Relaxed structures: SrAu2Se4

In SrAu2Se4, every Sr atom was replaced by Ca, Ba or Pb. Each began in the structure of SrAu2Se4, and the atoms and the lattice relaxed within its symmetry.

CaAu2Se4 (I41/a), held on the lattice of SrAu2Se4, relaxed in LDA (Quantum ESPRESSO):
{"group": "I4_1/a", "origin": 2, "cell": {"a": 7.363, "c": 12.505}, "sites": [["Au", "8c", 0, 0, 0], ["Ca", "4b", 0, 0.25, 0.625], ["Se", "16f", 0.1524, 0.4545, 0.8235]]}
